BaPt4Au (P-6m2)

BaPt4Au was built from BaPt5 (P6/mmm) by replacing 20% of the Pt by Au in an ordered pattern.

We optimised the atoms and lattice with plane-wave r2SCAN in our DFT code, keeping the symmetry. We then ran RPA@r2SCAN (VASP) on the result. For comparison we relaxed it with the hybrid HSE06 (our DFT code) and PBEsol (our DFT code).

Computing times, on virtual CPUs of a shared AMD EPYC server
Method | k-points | One run
r2SCAN (our DFT code) | 8×8×9 | 76 s on 1 CPU
PBEsol (our DFT code) | 8×8×9 | 47 s on 1 CPU
r2SCAN+D3(BJ)-ATM (our DFT code) | 8×8×9 | 41 s on 1 CPU
HSE06 (our DFT code) | 7×7×7 | 74 s on 6 CPUs
HSE12s (our DFT code) | 7×7×7 | 75 s on 6 CPUs
RPA@r2SCAN (VASP) | n/a | not given
One run is the wall time to compute the 6-atom cell from scratch, at fixed geometry with those k-points, plus any analysis of its bands, orbitals and charges, which differs between methods. The RPA's time for a cell covers about twenty starts of its program, on the primitive cell and several k-meshes, which count as one run.

The RPA's numerical error is about 5 meV per atom in a crystal with a clear gap and 15 in one without, or at times three times that, so it doesn't resolve smaller differences. HSE06 tends to make a metal's bands too wide and its moments too large, so a GGA is often nearer to measurement. The density of states is a broadened average over interpolated bands, and can be 20% or more from the value at the Fermi level itself.

Property | r2SCAN | HSE06 | PBEsol | RPA@r2SCAN
Formation energy (eV/atom) | −0.560 | −0.548 | −0.473 | −0.503
Volume per atom (Å³) | 19.82 | 19.73 | 19.30 | n/a
Bulk modulus (GPa) | n/a | 147 | 161 | n/a
Density of states within 0.4 eV of E_F (states/eV per atom) | 0.63 | 0.50 | 0.66 | n/a
Shear modulus (GPa) | n/a | 63 | 69 | n/a
Debye temperature from elasticity (K) | n/a | 247 | 258 | n/a

It has no band gap in r2SCAN, and the states at the Fermi level are mainly Pt d. It has none in HSE06 or HSE12s either.

At 0 K, r2SCAN finds no imaginary vibration at the zone centre. Its r2SCAN energy of mixing from BaPt5 and BaAu5 in the P6/mmm structure is −9 meV/atom. In RPA@r2SCAN (VASP), at the r2SCAN geometry, this crystal's energy of mixing from BaPt5 and BaAu5 in the P6/mmm structure is −16.8 meV/atom.

The crystal is hexagonal (P-6m2). Its primitive cell in POSCAR format:
BaPt4Au
1.0
5.6131 0 0
-2.8066 4.8611 0
0 0 4.3587
Ba Au Pt
1 1 4
Direct
0 0 0
0.3333 0.6667 0
0.6667 0.3333 0
0.5013 0.0027 0.5
0.5013 0.4987 0.5
0.9973 0.4987 0.5